Crystal record: CoNi2Cu9 (Cmmm)

The starting structure is that of NiCu3 (Cmmm), with 1/3 of the Ni replaced by Co in one ordered arrangement.

How was it computed?
We optimised the atoms and lattice with plane-wave PBE in VASP, keeping the symmetry. For comparison we relaxed it with the machine-learned potential MACE-MPA-0.

Computing times, on virtual CPUs of a shared server
Method | k-points | One run
PBE (VASP) | 13×13×1 | 4.2 min on 16 CPUs
MACE-MPA-0 | n/a | under 1 s on 1 CPU
One run is the wall time to compute the 12-atom cell from scratch, at fixed geometry with those k-points, plus any analysis of its bands, orbitals and charges, which differs between methods.

A machine-learned potential finds that this structure, once disturbed, distorts and gains at least 32 meV per atom. The density of states is a broadened average over interpolated bands, and can be 20% or more from the value at the Fermi level itself. The spins were started parallel, and another order may lie lower.

Where are the atoms?
data_CoNi2Cu9
_symmetry_space_group_name_H-M 'Cmmm'
_symmetry_Int_Tables_number 65
_cell_length_a 2.657
_cell_length_b 4.196
_cell_length_c 25.278
_cell_angle_alpha 90
_cell_angle_beta 90
_cell_angle_gamma 90
loop_
_atom_site_label
_atom_site_fract_x
_atom_site_fract_y
_atom_site_fract_z
Co1 0 0 0.5
Ni1 0 0 0.1661
Cu1 0 0.5 0.4166
Cu2 0 0 0.3323
Cu3 0 0.5 0.248
Cu4 0 0.5 0.0842
Cu5 0 0 0

What does the calculation predict?
Method | Formation energy (eV/atom) | Spin moment per atom (μB) | Volume per atom (Å³) | Density of states within 0.4 eV of E_F (states/eV per atom)
PBE | 0.069 | 0.10 | 11.75 | 0.63
MACE-MPA-0 | 0.068 | n/a | 11.75 | n/a

It has no band gap in PBE, and the states at the Fermi level are mainly Ni d, Co d and Cu d. In GPAW, PBE converged to another spin state.

What is known of its stability?
At 0 K, MACE-MPA-0 finds it unstable, with imaginary vibration at the zone centre (down to 55i cm⁻¹). In PBE it is unstable against its elements.